Relaxed structures from a DFT study of interstitial N in CdSe (P63mc)

They can include metastable forms and reference structures, such as a clean host or a free molecule. Learned potentials proposed many of the starting structures, and made any amorphous part.

A periodic cell (Cd48NSe48, charge +2, atomic moments summing to 0.7 μB), relaxed in r2SCAN+rVV10:
97
Lattice="0 0 14.0861 12.9489 7.476 0 0 14.9521 0" pbc="T T T"
Cd 2.227 6.26 0.007
Cd 6.506 13.688 0.019
Cd 10.787 21.118 0.018
Se 1.75 1.492 0.174
Cd 4.38 2.55 0.22
Cd 2.139 13.631 0.228
N 1.267 1.797 1.952
Se 12.614 10.16 2.201
Se 2.271 6.176 2.64
Se 6.578 6.213 2.594
Se 0.092 9.912 2.596
Se 4.42 9.896 2.598
Se 8.73 9.954 2.614
Se 6.541 13.678 2.65
Se 10.861 13.671 2.618
Se 8.766 17.409 2.602
Se 10.9 21.122 2.647
Se 2.285 13.53 2.829
Se 4.564 17.452 2.821
Cd 2.254 8.698 3.491
Cd 6.578 8.682 3.494
Cd 8.694 12.446 3.5
Cd 10.903 16.169 3.516
Cd 8.7 19.884 3.488
Cd 4.457 5.03 3.586
Cd 0.098 5.086 3.559
Cd 10.757 8.59 3.581
Cd 0.051 12.34 3.585
Cd 4.499 12.31 3.593
Cd 6.715 16.131 3.593
Cd 2.576 15.987 3.681
Se 2.182 8.735 6.13
Se 6.481 8.699 6.13
Se 8.661 12.445 6.128
Se 10.816 16.211 6.148
Se 8.625 19.909 6.128
Se 0.027 4.973 6.169
Se 4.36 4.991 6.203
Se 10.813 8.703 6.186
Se 0.018 12.423 6.201
Se 4.387 12.438 6.214
Se 6.537 16.152 6.215
Se 2.165 16.198 6.258
Cd 2.195 6.259 6.989
Cd 8.611 9.966 6.982
Cd 2.194 13.638 7.005
Cd 10.791 13.722 6.974
Cd 4.406 17.45 7.009
Cd 10.779 21.126 6.985
Cd 6.518 6.237 7.066
Cd 0.025 9.93 7.069
Cd 4.338 9.939 7.052
Cd 12.918 9.987 7.08
Cd 6.536 13.672 7.092
Cd 8.668 17.448 7.076
Se 2.25 6.268 9.626
Se 8.615 10.001 9.619
Se 10.773 13.73 9.611
Se 10.821 21.102 9.626
Se 6.531 6.232 9.7
Se 0.045 9.955 9.704
Se 4.348 9.984 9.689
Se 2.196 13.643 9.681
Se 6.529 13.692 9.725
Se 8.649 17.438 9.708
Se 4.394 17.462 9.683
Se 12.893 10.013 9.764
Cd 2.172 16.197 9.878
Cd 0.042 5.139 10.4
Cd 10.69 8.627 10.389
Cd 4.363 5.009 10.546
Cd 6.501 8.727 10.54
Cd 10.824 16.197 10.536
Cd 2.211 8.732 10.575
Cd 0.017 12.438 10.57
Cd 8.691 12.45 10.585
Cd 4.39 12.452 10.583
Cd 6.525 16.165 10.587
Cd 8.668 19.918 10.584
Se 10.545 8.588 13.037
Se 12.945 12.73 13.049
Se 4.299 4.923 13.192
Se 8.605 4.993 13.217
Se 2.143 8.741 13.21
Se 6.375 8.744 13.175
Se 0.04 12.516 13.212
Se 8.661 12.451 13.222
Se 4.278 12.572 13.224
Se 6.372 16.178 13.228
Se 10.736 16.282 13.172
Cd 12.377 10.29 13.493
Cd 6.437 6.253 14.039
Cd 12.922 17.467 14.044
Cd 8.516 9.953 14.068
Cd 4.26 10.06 14.052
Cd 10.754 13.824 14.068
Cd 8.539 17.448 14.056

A periodic cell (Cd24NSe24, charge -1), relaxed in r2SCAN+rVV10:
49
Lattice="8.6326 0 -7.0431 -4.3163 7.476 -7.0431 4.3163 7.476 7.0431" pbc="T T T"
N 1.444 9.156 -8.301
Se 4.397 4.861 -7.987
Se 6.662 8.688 -7.98
Cd 6.452 6.224 -7.051
Se 2.594 8.509 -7.026
Cd 6.474 13.693 -7
Cd 8.509 2.488 -6.936
Cd 2.264 5.921 -6.891
Cd 4.703 10.049 -6.915
Se -0.13 10.063 -4.592
Se 8.679 9.998 -4.479
Se 4.23 2.546 -4.433
Se -2.136 6.241 -4.423
Se 6.497 6.248 -4.403
Se 6.546 13.884 -4.366
Se 8.55 2.472 -4.307
Se 2.147 6.139 -4.255
Se 4.495 10.097 -4.273
Cd 2.15 8.806 -4.171
Cd 8.678 4.991 -3.558
Cd -2.157 8.744 -3.573
Cd 8.634 12.483 -3.585
Cd -0.038 4.934 -3.471
Cd 4.37 4.993 -3.452
Cd 6.583 8.725 -3.485
Cd 4.445 12.6 -3.47
Cd 6.322 1.4 -3.259
Se 2.185 8.758 -1.237
Se 1.923 1.219 -0.935
Se 8.662 4.97 -0.894
Se 6.477 8.666 -0.854
Se 10.764 8.675 -0.914
Se -0.017 12.46 -0.924
Se -0.018 4.956 -0.834
Se 4.267 5.1 -0.843
Se 4.334 12.48 -0.839
Cd 4.095 2.53 -0.241
Cd 2.103 6.39 -0.116
Cd 4.252 9.921 -0.143
Cd 0.18 9.958 -0.09
Cd 6.489 6.163 0.035
Cd 8.633 9.887 0.004
Cd 2.141 13.71 -0.029
Se 4.272 9.983 2.529
Se 2.156 6.275 2.559
Se 6.524 6.24 2.672
Cd 4.318 5.012 3.46
Cd 2.173 8.734 3.49
Cd 6.408 8.758 3.474

A periodic cell (Cd24NSe24, charge +1, atomic moments summing to 1.3 μB), relaxed in r2SCAN+rVV10:
49
Lattice="8.6326 0 -7.0431 -4.3163 7.476 -7.0431 4.3163 7.476 7.0431" pbc="T T T"
Cd 2.115 8.678 -10.574
Cd 6.411 8.72 -10.554
Cd 4.368 4.991 -10.502
Se 4.289 4.95 -7.875
Se 2.088 8.653 -7.916
Se 6.547 8.661 -7.894
Cd 4.336 9.9 -7.495
Cd 6.473 13.685 -7.06
Cd 8.623 2.453 -6.981
Cd 2.144 6.18 -6.995
Cd 6.465 6.156 -7.045
Cd 4.366 2.485 -6.949
Se 3.698 10.227 -4.718
Se -2.135 6.239 -4.357
Se 2.192 6.189 -4.361
Se 6.474 6.253 -4.407
Se -0.114 10.005 -4.423
Se 8.715 10.001 -4.362
Se 6.525 13.67 -4.41
Se 4.318 2.53 -4.322
Se 8.575 2.506 -4.333
N 5.023 9.978 -3.606
Cd 2.128 1.322 -3.499
Cd 0.013 4.959 -3.493
Cd 8.642 5.026 -3.54
Cd -0.014 12.463 -3.476
Cd 4.371 5.009 -3.434
Cd 1.808 8.57 -3.417
Cd 4.325 12.769 -3.374
Cd 6.802 8.594 -3.321
Se 2.114 1.206 -0.859
Se 8.622 4.994 -0.89
Se -0.003 4.935 -0.848
Se 4.301 4.975 -0.812
Se 2.172 8.693 -0.844
Se 10.793 8.705 -0.847
Se -0.012 12.42 -0.847
Se 4.283 12.437 -0.811
Se 6.565 8.636 -0.721
Cd 4.382 9.913 -0.059
Cd 4.256 2.469 -0.028
Cd 2.127 6.199 0.041
Cd 2.11 13.686 0.048
Cd 6.466 6.147 0.102
Cd 0.033 9.96 0.052
Se 4.322 9.998 2.595
Se 2.17 6.254 2.676
Se 6.426 6.288 2.72
Cd 2.232 8.739 3.556

A periodic cell (Cd48NSe48, atomic moments summing to 0.7 μB), relaxed in r2SCAN+rVV10:
97
Lattice="0 0 14.0861 12.9489 7.476 0 0 14.9521 0" pbc="T T T"
Cd 4.322 2.499 0.04
Cd 2.137 6.214 0.017
Cd 0 9.966 0.034
Cd 2.149 13.695 0.039
Cd 6.419 13.726 0.048
Cd 8.607 17.438 0.039
Cd 0.035 2.508 0.071
Cd 10.827 13.727 0.054
Cd 10.79 21.11 0.074
Se 6.474 6.199 2.551
Se 4.269 9.994 2.553
Se 8.603 9.971 2.645
Se 4.311 2.498 2.679
Se 2.146 6.223 2.659
Se 12.941 9.978 2.705
Se 2.152 13.721 2.678
Se 6.446 13.719 2.681
Se 10.807 13.72 2.689
Se 8.62 17.449 2.679
Se 12.938 17.46 2.675
Se 10.785 21.173 2.704
Cd 6.403 8.694 3.369
Cd 4.328 5.008 3.521
Cd 2.157 8.724 3.504
Cd 10.769 8.728 3.537
Cd 4.301 12.449 3.543
Cd 8.625 12.479 3.499
Cd 2.159 1.261 3.569
Cd 0.001 4.988 3.587
Cd 8.607 4.995 3.55
Cd 0.007 12.469 3.571
Cd 6.465 16.208 3.569
Cd 10.785 16.219 3.564
Se 6.19 8.563 5.989
Se 2.066 8.703 6.145
Se 8.591 12.411 6.146
Se 2.053 1.232 6.206
Se 4.265 4.926 6.16
Se 8.61 4.972 6.19
Se 10.648 8.752 6.177
Se 12.908 12.431 6.225
Se 4.292 12.451 6.185
Se 10.725 16.137 6.201
Se 6.425 16.184 6.21
Se 12.91 19.931 6.209
Cd 8.294 9.864 6.794
Cd 2.135 6.218 7.033
Cd 10.759 6.272 7.036
Cd 4.209 9.957 7.041
Cd 6.475 13.68 7.046
Cd 12.861 17.419 7.039
Cd 4.228 2.442 7.053
Cd 6.421 6.158 7.059
Cd 12.809 9.942 7.114
Cd 10.729 13.626 7.111
Cd 2.135 13.696 7.066
Cd 8.597 17.431 7.063
N 8.012 9.71 9.011
Se 9.589 10.478 9.534
Se 0.146 2.481 9.745
Se 2.187 6.227 9.679
Se 6.495 6.235 9.691
Se 10.804 6.262 9.704
Se 0.061 10.042 9.682
Se 4.295 9.966 9.675
Se 2.204 13.74 9.711
Se 6.527 13.661 9.705
Se 10.89 13.853 9.739
Se 4.41 17.46 9.695
Se 8.66 17.457 9.708
Cd 6.572 8.795 10.386
Cd 0.029 4.987 10.563
Cd 4.341 4.998 10.574
Cd 8.648 4.996 10.574
Cd 2.157 8.706 10.567
Cd 4.336 12.443 10.559
Cd 0.035 12.518 10.579
Cd 2.306 16.212 10.622
Cd 6.529 16.161 10.573
Cd 10.866 16.339 10.613
Cd 8.734 12.697 10.749
Cd 11.035 8.634 10.795
Se 6.512 8.755 13.054
Se 4.3 4.984 13.215
Se 2.134 8.699 13.21
Se 12.938 12.446 13.219
Se 0.003 12.451 13.226
Se 4.302 12.464 13.204
Se 6.462 16.199 13.22
Se 8.634 19.923 13.218
Se 8.623 12.497 13.341
Se 2.17 16.194 13.261
Se 10.783 16.215 13.251
Se 10.819 8.684 13.38
Cd 6.469 6.269 13.984
Cd 4.327 9.947 13.99
Cd 8.618 9.963 14.084

A periodic cell (Cd24NSe24, atomic moments summing to 0.7 μB), relaxed in r2SCAN+rVV10:
49
Lattice="8.6326 0 -7.0431 -4.3163 7.476 -7.0431 4.3163 7.476 7.0431" pbc="T T T"
Cd 2.226 8.67 -10.588
Cd 6.411 8.592 -10.476
Se 4.342 4.979 -7.92
Se 2.206 8.612 -7.948
Se 6.46 8.698 -7.849
Cd 6.568 13.623 -7.128
Cd 4.393 2.521 -7.01
Cd 2.173 6.158 -7.004
Cd 6.473 6.21 -6.993
Cd 4.279 9.926 -7.009
Cd 0.051 9.629 -6.874
Se -2.162 6.171 -4.464
Se 8.687 9.985 -4.485
Se 6.535 13.677 -4.464
Se 4.373 2.457 -4.362
Se 8.676 2.482 -4.388
Se 2.23 6.189 -4.363
Se 6.502 6.22 -4.355
Se 4.356 9.963 -4.374
Se 0.002 9.704 -4.225
Cd 0.019 5.017 -3.551
Cd 6.562 8.744 -3.585
Cd 2.188 1.267 -3.462
Cd 4.371 4.907 -3.48
Cd 8.654 4.958 -3.495
Cd 2.263 8.665 -3.461
Cd 4.416 12.448 -3.492
Cd 8.658 12.433 -3.517
Se -0.029 12.484 -1.247
Se 8.636 4.944 -0.861
Se -0.028 4.955 -0.894
Se 4.274 5.583 -0.883
Se 10.807 8.696 -0.872
Se 6.536 8.856 -0.928
Se 4.313 12.458 -0.856
Se 2.153 1.189 -0.842
Se 2.13 8.852 -0.843
Cd -0.062 10.151 -0.111
Cd 2.029 13.591 -0.09
Cd 0.013 2.458 0.012
Cd 4.342 9.97 0.033
Cd 1.843 6.461 0.123
Cd 6.735 6.462 0.079
N 4.522 4.329 0.406
Cd 4.387 4.851 2.675
Se 2.144 6.262 2.692
Se 6.605 6.281 2.67
Se 4.37 9.98 2.667
Cd 2.193 8.772 3.527

A periodic cell (Cd24NSe24, charge +2, atomic moments summing to 0.7 μB), relaxed in r2SCAN+rVV10:
49
Lattice="8.6326 0 -7.0431 -4.3163 7.476 -7.0431 4.3163 7.476 7.0431" pbc="T T T"
N 2.511 6.581 -11.15
Cd 4.292 5.198 -10.524
Cd 2.379 8.852 -10.498
Se 4.335 5 -7.91
Se 2.187 8.704 -7.903
Se 6.525 8.709 -7.891
Cd 4.363 9.913 -7.06
Cd 4.297 2.524 -6.985
Cd 2.243 6.25 -6.974
Cd 6.489 6.223 -7.003
Cd 8.645 9.947 -7
Cd 0.041 9.972 -7.026
Cd -2.107 6.292 -6.945
Se 5.47 13.671 -5.053
Se 4.491 2.524 -4.358
Se 8.815 2.519 -4.415
Se 2.206 6.173 -4.351
Se 6.533 6.28 -4.359
Se 4.378 9.826 -4.409
Se 0.168 9.996 -4.39
Se 8.634 10.178 -4.377
Se -2.121 6.299 -4.328
Cd 8.683 5.01 -3.613
Cd 2.321 1.354 -3.454
Cd 0.027 5 -3.455
Cd 4.4 5.009 -3.452
Cd -1.98 8.791 -3.476
Cd 6.621 8.759 -3.464
Cd 2.217 8.617 -3.437
Cd 3.894 11.998 -3.159
Cd 10.941 6.272 -0.972
Se 8.68 4.944 -0.898
Se 10.808 8.837 -0.871
Se 0.187 12.417 -0.939
Se 2.214 1.255 -0.844
Se 0.037 5.023 -0.816
Se 4.345 4.997 -0.804
Se 2.189 8.726 -0.805
Se 6.505 8.738 -0.835
Se 4.361 12.449 -0.702
Cd 6.515 6.242 -0.053
Cd 0.074 2.526 -0.019
Cd 2.189 6.241 0.078
Cd 4.342 9.917 0.103
Se 6.708 6.316 2.638
Se 4.439 9.989 2.721
Se 2.268 6.348 2.765
Cd 4.464 5.012 3.433
Cd 2.179 8.938 3.506

A periodic cell (Cd24NSe24, charge +1, atomic moments summing to 1.3 μB), relaxed in r2SCAN+rVV10:
49
Lattice="8.6326 0 -7.0431 -4.3163 7.476 -7.0431 4.3163 7.476 7.0431" pbc="T T T"
N 2.818 6.602 -10.831
Cd 4.49 5.108 -10.374
Cd 2.372 8.806 -10.388
Se 6.467 8.714 -7.858
Se 4.32 4.955 -7.776
Se 2.155 8.729 -7.794
Cd 2.179 6.237 -6.975
Cd 6.474 6.236 -6.955
Cd -2.166 6.26 -6.963
Cd -0.024 9.979 -6.979
Cd 4.332 9.956 -6.968
Cd 8.604 9.953 -6.974
Cd 4.306 2.449 -6.92
Se 5.918 13.448 -4.873
Se 8.756 2.503 -4.402
Se 4.472 2.435 -4.296
Se 2.207 6.187 -4.338
Se -2.061 6.299 -4.338
Se 6.484 6.295 -4.325
Se 4.341 9.887 -4.327
Se 0.095 9.993 -4.346
Se 8.632 10.143 -4.342
Cd 8.62 4.988 -3.573
Cd 2.256 1.279 -3.468
Cd 4.374 4.955 -3.472
Cd 0.051 4.984 -3.444
Cd 2.184 8.646 -3.432
Cd -2.044 8.783 -3.448
Cd 6.576 8.778 -3.427
Cd 3.912 12.227 -3.291
Se 8.567 4.931 -0.915
Se 10.788 8.803 -0.892
Se 0.08 12.422 -0.892
Se 2.173 1.24 -0.839
Se -0.01 4.998 -0.807
Se 4.284 4.975 -0.828
Se 2.142 8.727 -0.794
Se 6.478 8.732 -0.797
Se 4.316 12.46 -0.758
Cd 10.81 6.236 -0.606
Cd 0.028 2.494 0.001
Cd 6.446 6.222 -0.016
Cd 2.145 6.229 0.065
Cd 4.307 9.944 0.08
Se 6.449 6.287 2.636
Se 2.151 6.306 2.722
Se 4.397 9.986 2.709
Cd 4.312 5.017 3.492
Cd 2.166 8.85 3.491

A periodic cell (Cd24NSe24, charge +2, net moment 1 μB), relaxed in HSE06:
49
Lattice="8.6326 0 -7.0431 -4.3163 7.476 -7.0431 4.3163 7.476 7.0431" pbc="T T T"
Cd 2.106 8.557 -10.488
Se 4.308 4.957 -7.893
Se 2.051 8.692 -7.893
Se 6.373 8.775 -7.944
Cd 8.028 2.753 -7.623
Cd 8.567 9.957 -7.091
Cd 2.151 6.191 -7.042
Cd 6.404 6.312 -7.038
Cd 4.2 9.947 -7.01
Cd 6.443 13.628 -7.016
Cd -2.202 6.127 -6.861
Cd 0.025 9.986 -6.82
N -3.069 9.268 -5.099
Se 8.273 2.644 -4.85
Se 4.454 2.481 -4.485
Se 8.637 9.93 -4.451
Se 6.545 6.203 -4.404
Se 2.304 6.251 -4.417
Se 4.443 9.962 -4.389
Se 6.585 13.641 -4.395
Se -2.049 6.063 -4.285
Se 0.25 9.958 -4.239
Cd 0.216 4.975 -3.589
Cd 4.399 4.952 -3.555
Cd 8.719 5.048 -3.499
Cd 6.549 8.678 -3.471
Cd 4.433 12.425 -3.493
Cd 8.707 12.359 -3.466
Cd -1.754 8.507 -3.415
Cd 2.394 8.687 -3.405
Cd 0.111 12.462 -3.449
Se 10.536 8.54 -1.098
Se -0.042 5.191 -0.978
Se 4.282 4.856 -0.923
Se 8.611 4.928 -0.898
Se 4.263 12.514 -0.856
Se 2.131 8.69 -0.796
Se 6.348 8.674 -0.817
Se 0.002 12.481 -0.841
Cd 6.42 6.126 -0.073
Cd 8.544 9.927 -0.103
Cd 2.211 6.171 -0.027
Cd 4.225 10.028 0.026
Se 1.716 1.477 0.182
Se 2.268 6.084 2.591
Se 6.575 6.12 2.593
Se 4.34 9.928 2.709
Cd 6.562 8.665 2.755
Cd 2.117 8.59 3.301

A periodic cell (Cd24NSe24, charge +1, net moment 2 μB), relaxed in HSE06:
49
Lattice="8.6326 0 -7.0431 -4.3163 7.476 -7.0431 4.3163 7.476 7.0431" pbc="T T T"
Cd 4.306 4.988 -10.478
Cd 2.162 8.701 -10.492
Cd 6.461 8.706 -10.495
Se 2.208 8.666 -7.851
Se 6.485 8.659 -7.858
Se 4.258 5.006 -7.847
Cd 2.064 6.175 -6.951
Cd 6.47 6.168 -6.992
Cd 4.367 9.909 -6.958
Cd 8.607 9.923 -6.968
Cd 6.372 13.641 -6.973
Cd 8.454 2.353 -6.866
Cd 0.408 10.204 -6.806
Se 4.386 2.517 -4.428
Se 8.629 2.494 -4.274
Se -2.142 6.211 -4.258
Se 2.147 6.229 -4.32
Se 6.492 6.253 -4.348
Se 0.006 9.972 -4.277
Se 4.317 9.982 -4.319
Se 8.626 9.984 -4.331
Se 6.477 13.707 -4.338
Cd 4.335 5.002 -3.534
Cd 8.631 5.008 -3.459
Cd 6.481 8.736 -3.46
Cd 10.775 8.701 -3.518
Cd 4.337 12.475 -3.455
Cd 0.037 4.972 -3.403
Cd 2.184 8.716 -3.44
Cd -0.024 12.485 -3.441
Se 2.66 1.598 -1.351
Se 4.287 5.029 -0.879
Se 10.721 8.628 -0.876
Se -0.026 4.826 -0.776
Se 8.57 4.917 -0.825
Se 2.104 8.659 -0.812
Se 6.416 8.764 -0.801
Se -0.102 12.41 -0.814
Se 4.173 12.542 -0.819
N 1.511 0.863 -0.272
Cd 6.454 6.249 -0.028
Cd 4.205 10.02 -0.03
Cd 8.633 9.982 -0.047
Cd 2.087 6.161 0.057
Cd 1.969 13.616 0.189
Se 6.463 6.15 2.63
Se 4.248 10.008 2.627
Se 2.152 6.216 2.687
Cd 6.453 8.71 2.908

A periodic cell (Cd24NSe24, net moment 1 μB), relaxed in HSE06:
49
Lattice="8.6326 0 -7.0431 -4.3163 7.476 -7.0431 4.3163 7.476 7.0431" pbc="T T T"
N 2.873 6.76 -10.968
Cd 4.313 5.196 -10.496
Cd 2.527 8.888 -10.478
Se 4.346 4.938 -7.861
Se 2.188 8.733 -7.867
Se 6.505 8.723 -7.921
Cd 2.204 6.229 -7.057
Cd -2.115 6.241 -7.018
Cd 6.479 6.232 -7.035
Cd 4.353 9.946 -7.001
Cd 0.024 9.983 -7.031
Cd 8.629 9.966 -6.992
Cd 4.392 2.448 -6.938
Se 5.651 13.852 -4.823
Se 8.887 2.632 -4.479
Se 2.208 6.205 -4.405
Se -2.061 6.256 -4.386
Se 6.498 6.302 -4.393
Se 4.361 9.798 -4.37
Se 0.11 10.01 -4.386
Se 8.662 10.157 -4.356
Se 4.536 2.496 -4.313
Cd 8.656 5.076 -3.586
Cd 2.363 1.221 -3.539
Cd 0.067 4.975 -3.513
Cd 4.373 4.993 -3.508
Cd 2.172 8.649 -3.461
Cd -2.015 8.74 -3.525
Cd 6.62 8.767 -3.451
Cd 4.127 12.194 -3.45
Se 8.557 4.918 -0.95
Se 2.223 1.23 -0.894
Se 0.016 5.002 -0.871
Se 4.304 4.997 -0.86
Se 10.841 8.746 -0.919
Se 4.345 12.438 -0.858
Se 0.047 12.451 -0.865
Se 2.172 8.738 -0.822
Se 6.541 8.719 -0.813
Cd 10.764 6.182 -0.329
Cd 0.064 2.486 -0.066
Cd 2.16 6.236 0.037
Cd 6.467 6.216 0.023
Cd 4.36 9.953 0.035
Se 6.448 6.208 2.66
Se 2.183 6.361 2.68
Se 4.474 9.964 2.668
Cd 4.281 5.019 3.531
Cd 2.218 8.892 3.486

A periodic cell (Cd24NSe24, charge -1), relaxed in HSE06:
49
Lattice="8.6326 0 -7.0431 -4.3163 7.476 -7.0431 4.3163 7.476 7.0431" pbc="T T T"
Cd 4.437 5.026 -10.555
Se 2.079 8.696 -8.231
Se 4.336 5.179 -7.927
Se 6.511 8.776 -7.872
Cd -2.13 6.268 -7.055
Cd 2.122 6.382 -7.079
Cd 4.145 9.773 -7.095
Cd 0.057 9.925 -7.14
Cd 8.507 2.621 -6.953
Cd 6.543 6.29 -7.018
Cd 6.58 13.228 -7.025
N 6.462 1.921 -6.774
Cd 4.447 2.827 -6.83
Cd 6.493 1.303 -4.554
Se 0.11 9.961 -4.459
Se -2.064 6.281 -4.405
Se 2.249 6.293 -4.421
Se 6.568 6.297 -4.357
Se 4.403 9.959 -4.421
Se 8.744 10.002 -4.36
Se 6.552 13.62 -4.434
Se 8.808 2.563 -4.288
Se 4.21 2.617 -4.194
Cd 0.079 12.449 -3.591
Cd 0.106 5.054 -3.538
Cd -2.025 8.755 -3.471
Cd 2.247 8.765 -3.495
Cd 4.369 12.45 -3.518
Cd 2.128 1.267 -3.391
Cd 8.688 5.016 -3.42
Cd 4.408 5.105 -3.419
Cd 6.583 8.791 -3.437
Se 10.358 8.077 -1.032
Se 0.052 5.066 -0.903
Se 2.262 8.687 -0.854
Se 0.178 12.308 -0.941
Se 4.338 12.465 -0.867
Se 2.038 1.311 -0.77
Se 8.568 4.818 -0.804
Se 4.436 5.038 -0.786
Se 6.634 8.873 -0.795
Cd 2.231 6.194 0.024
Cd 6.605 6.37 0.026
Cd 4.399 9.967 0.016
Cd 0.097 9.876 0.059
Se 2.216 6.214 2.656
Se 6.55 6.29 2.681
Se 4.349 10.022 2.675
Cd 2.283 8.711 3.559

A periodic cell (Cd24NSe24, charge -3), relaxed in HSE06:
49
Lattice="8.6326 0 -7.0431 -4.3163 7.476 -7.0431 4.3163 7.476 7.0431" pbc="T T T"
N 4.026 7.312 -12.58
Cd 4.244 5.568 -10.979
Cd 2.645 8.421 -11.002
Se 4.262 5.08 -8.109
Se 2.248 8.691 -8.131
Se 6.464 8.666 -7.855
Cd 2.009 6.184 -7.237
Cd 0.12 9.901 -7.167
Cd 4.287 2.635 -7.139
Cd 6.505 6.103 -7.13
Cd 4.281 10.007 -7.098
Cd 8.589 1.835 -6.678
Cd 6.661 13.835 -6.658
Cd -2.77 6.496 -6.647
Se 4.574 2.442 -4.496
Se 2.292 6.109 -4.497
Se 0.071 9.954 -4.499
Se 6.571 6.363 -4.423
Se 4.231 9.919 -4.407
Se 8.668 10.249 -4.45
Se 8.87 2.828 -4.189
Se -1.786 6.236 -4.147
Se 5.927 13.439 -4.036
Cd 2.401 1.216 -3.585
Cd 4.496 4.932 -3.601
Cd 2.137 8.567 -3.577
Cd 6.547 8.907 -3.602
Cd -2.105 8.741 -3.494
Cd 0.263 4.868 -3.319
Cd 8.741 5.283 -3.342
Cd 3.834 12.246 -3.178
Se 2.253 1.257 -0.964
Se 10.649 8.751 -0.998
Se -0.101 12.335 -1.007
Se 4.355 4.976 -0.934
Se 2.14 8.609 -0.917
Se 6.43 8.777 -0.928
Se 0.011 4.665 -0.714
Se 8.764 5.103 -0.725
Se 3.944 12.517 -0.592
Cd 2.086 6.09 -0.033
Cd 6.511 6.255 -0.043
Cd 0.005 9.922 -0.028
Cd 4.253 9.987 -0.009
Se 6.336 6.224 2.594
Se 2.183 6.449 2.584
Se 4.496 9.933 2.629
Cd 4.185 4.969 3.445
Cd 2.191 8.974 3.467

A periodic cell (Cd24NSe24, charge +3), relaxed in HSE06:
49
Lattice="8.6326 0 -7.0431 -4.3163 7.476 -7.0431 4.3163 7.476 7.0431" pbc="T T T"
N 5.454 9.372 -12.222
Cd 1.96 8.494 -10.41
Se 6.382 8.778 -7.967
Se 4.34 4.953 -7.894
Se 2.102 8.659 -7.856
Cd 7.997 2.743 -7.798
Cd 6.422 6.328 -7.051
Cd 8.558 9.961 -7.086
Cd 2.197 6.157 -7.007
Cd 4.242 9.937 -6.988
Cd 6.441 13.638 -6.997
Cd 0.169 10.027 -6.786
Se 8.211 2.705 -4.931
Se 4.476 2.494 -4.508
Se 8.631 9.927 -4.454
Se 2.315 6.248 -4.393
Se 6.55 6.193 -4.417
Se 4.432 9.938 -4.38
Se 6.605 13.647 -4.388
Se -2.07 6.115 -4.309
Se 0.231 9.954 -4.224
Cd 0.193 5.016 -3.597
Cd 4.408 4.951 -3.546
Cd -1.812 8.555 -3.451
Cd 6.546 8.674 -3.463
Cd 8.722 12.347 -3.461
Cd 4.451 12.398 -3.512
Cd 8.716 5.181 -3.397
Cd 2.38 8.681 -3.383
Cd 0.122 12.463 -3.447
Se 10.506 8.508 -1.134
Se -0.031 5.188 -0.974
Se 4.282 4.844 -0.918
Se 4.335 12.472 -0.87
Se 8.607 4.927 -0.841
Se 2.13 8.7 -0.777
Se 6.353 8.653 -0.811
Se -0.011 12.492 -0.846
Cd 8.544 9.922 -0.129
Cd 6.409 6.126 -0.036
Cd 2.221 6.187 -0.038
Cd 4.242 10.003 0.055
Se 1.66 1.528 0.193
Cd 2.168 13.412 0.175
Se 2.268 6.049 2.58
Se 6.589 6.123 2.621
Cd 6.568 8.672 2.744
Se 4.341 9.937 2.745
Cd 2.11 8.561 3.255

A periodic cell (Cd24NSe24, charge -2, net moment 1 μB), relaxed in HSE06:
49
Lattice="8.6326 0 -7.0431 -4.3163 7.476 -7.0431 4.3163 7.476 7.0431" pbc="T T T"
N 4.085 7.342 -12.565
Cd 2.572 8.476 -10.964
Cd 4.299 5.515 -10.93
Se 4.252 5.061 -8.1
Se 2.214 8.668 -8.121
Se 6.475 8.674 -7.825
Cd 2.033 6.186 -7.166
Cd 4.263 2.611 -7.127
Cd 6.48 6.106 -7.122
Cd 0.108 9.907 -7.132
Cd 4.258 9.971 -7.102
Cd 8.637 9.928 -7.01
Cd 6.594 13.804 -6.772
Cd 8.601 1.918 -6.742
Cd -2.676 6.468 -6.708
Se 4.55 2.451 -4.487
Se 2.267 6.127 -4.46
Se 0.116 10.004 -4.464
Se 6.545 6.348 -4.429
Se 4.258 9.915 -4.417
Se 8.692 10.228 -4.398
Se 8.881 2.741 -4.213
Se -1.804 6.296 -4.182
Se 6.019 13.46 -4.207
Cd 2.362 1.25 -3.585
Cd 4.472 4.94 -3.582
Cd 6.556 8.884 -3.589
Cd 2.166 8.591 -3.542
Cd 8.691 5.217 -3.391
Cd -2.005 8.798 -3.425
Cd 0.219 4.873 -3.335
Cd 3.91 12.274 -3.272
Se 2.241 1.263 -0.954
Se 10.656 8.71 -0.954
Se 4.328 4.966 -0.924
Se 2.126 8.629 -0.89
Se 6.422 8.765 -0.923
Se -0.119 12.37 -0.946
Se 8.695 5.05 -0.776
Se -0.015 4.687 -0.73
Se 3.999 12.52 -0.677
Cd 2.076 6.098 -0.04
Cd 6.479 6.246 -0.047
Cd 4.252 9.996 -0.019
Se 6.363 6.249 2.6
Se 2.162 6.392 2.595
Se 4.457 9.941 2.627
Cd 4.217 5.02 3.478
Cd 2.196 8.892 3.479
